Crystal record: NaGeI3 (P21/m)

This crystal was modelled from RbGeI3 (P21/m; itself made from RbGeCl3 by substitution) by replacing Rb by Na.

Method
The geometry is from PBE (GPAW, 550 eV cutoff) under symmetry constraints. Single-point runs followed with the hybrid HSE06@PBE (GPAW). Values from the machine-learned potential PET-OMat-S follow a separate relaxation.

Computing times, on virtual CPUs of a shared server
Method | k-points | One run
PBE (GPAW) | 4×3×3 | 2.6 min on 2 CPUs
SCAN (VASP) | 4×3×3 | not given
HSE06@PBE (GPAW) | 2×2×2 | 2.1 min on 2 CPUs
PET-OMat-S | n/a | under 1 s on 1 CPU
One run is the wall time to compute the 10-atom cell from scratch, at fixed geometry with those k-points, plus any analysis of its bands, orbitals and charges, which differs between methods.

The HSE06@PBE k-mesh misses a band edge, which was reached by a step of 0.09 eV along the PBE bands. Spin-orbit coupling is left out of the properties listed below, though the crystal holds I. The formation energy's elemental references include the I2 molecule.

Properties
Property | Method and value
Band gap (eV) | PBE gives 2.29, HSE06@PBE gives 2.98
Formation energy (eV/atom) | PBE gives −0.789, PET-OMat-S gives −0.780
Volume per atom (Å³) | PBE gives 41.75, PET-OMat-S gives 41.81
Bulk modulus (GPa) | PET-OMat-S gives 4
Harmonic-mean electron mass (m_e) | PBE gives 0.453

In PBE the gap is indirect; the valence edge is mainly I p and Ge s. Local-orbital PBEsol in the program SIESTA disagrees on the volume per atom, giving 36.06 Å³.

Stability
At 0 K, PET-OMat-S finds no imaginary vibration in a supercell of 80 atoms.

Structure
data_NaGeI3
_symmetry_space_group_name_H-M 'P21/m'
_symmetry_Int_Tables_number 11
_cell_length_a 6.671
_cell_length_b 8.596
_cell_length_c 7.941
_cell_angle_alpha 90
_cell_angle_beta 113.52
_cell_angle_gamma 90
loop_
_atom_site_label
_atom_site_fract_x
_atom_site_fract_y
_atom_site_fract_z
Ge1 0.0831 0.25 0.036
Na1 0.441 0.25 0.6221
I1 0.4876 0.25 0.0299
I2 0.1579 0.0049 0.3023